Relaxed structures: AgInS2

The Ag and In atoms of AgInS2 were arranged in different patterns on the sites that they share. All patterns used one cell of 16 atoms with 8 of these sites, and the atoms and the lattice relaxed.

AgInS2 (Pmn21), relaxed in r2SCAN (VASP):
{"group": "Pmn2_1", "cell": {"a": 4.14, "b": 8.315, "c": 5.794}, "sites": [["Ag", "2a", 0, 0.1076, 0.0037], ["In", "2a", 0, 0.6347, 0.0324], ["S", "2a", 0, 0.3783, 0.2729], ["S", "2a", 0, 0.87, 0.2656]]}

AgInS2 (Pmn21), relaxed in PBEsol (VASP):
{"group": "Pmn2_1", "cell": {"a": 4.11, "b": 8.158, "c": 5.752}, "sites": [["Ag", "2a", 0, 0.1185, 0.0022], ["In", "2a", 0, 0.638, 0.0344], ["S", "2a", 0, 0.3749, 0.2706], ["S", "2a", 0, 0.8792, 0.2675]]}

AgInS2 (P-4m2), relaxed in r2SCAN (VASP):
{"group": "P-4m2", "cell": {"a": 4.021, "c": 6.066}, "sites": [["Ag", "1d", 0, 0, 0.5], ["In", "1b", 0.5, 0.5, 0], ["S", "2g", 0, 0.5, 0.7585]]}

AgInS2 (Ama2), relaxed in r2SCAN (VASP):
{"group": "Ama2", "cell": {"a": 8.28, "b": 8.287, "c": 11.514}, "sites": [["Ag", "4a", 0, 0, 0.0152], ["Ag", "4b", 0.25, 0.2547, 0.7639], ["In", "4a", 0, 0, 0.5028], ["In", "4b", 0.25, 0.2218, 0.2585], ["S", "4b", 0.25, 0.4881, 0.1358], ["S", "4b", 0.25, 0.4943, 0.6324], ["S", "8c", 0.008, 0.2496, 0.3867]]}

AgInS2 (Amm2), relaxed in r2SCAN (VASP):
{"group": "Amm2", "cell": {"a": 8.303, "b": 8.224, "c": 11.622}, "sites": [["Ag", "4c", 0.2688, 0, 0.0216], ["Ag", "4e", 0.5, 0.2498, 0.2594], ["In", "4c", 0.2609, 0, 0.4952], ["In", "4d", 0, 0.2341, 0.2643], ["S", "2a", 0, 0, 0.1331], ["S", "2a", 0, 0, 0.6356], ["S", "2b", 0.5, 0, 0.1453], ["S", "2b", 0.5, 0, 0.6237], ["S", "8f", 0.2429, 0.2431, 0.8863]]}

AgInS2 (Amm2), relaxed in PBEsol (VASP):
{"group": "Amm2", "cell": {"a": 8.198, "b": 8.149, "c": 11.525}, "sites": [["Ag", "4c", 0.2627, 0, 0.0197], ["Ag", "4e", 0.5, 0.2448, 0.2575], ["In", "4c", 0.2617, 0, 0.4978], ["In", "4d", 0, 0.2336, 0.2661], ["S", "2a", 0, 0, 0.1313], ["S", "2a", 0, 0, 0.6366], ["S", "2b", 0.5, 0, 0.1394], ["S", "2b", 0.5, 0, 0.6309], ["S", "8f", 0.2489, 0.2415, 0.8859]]}
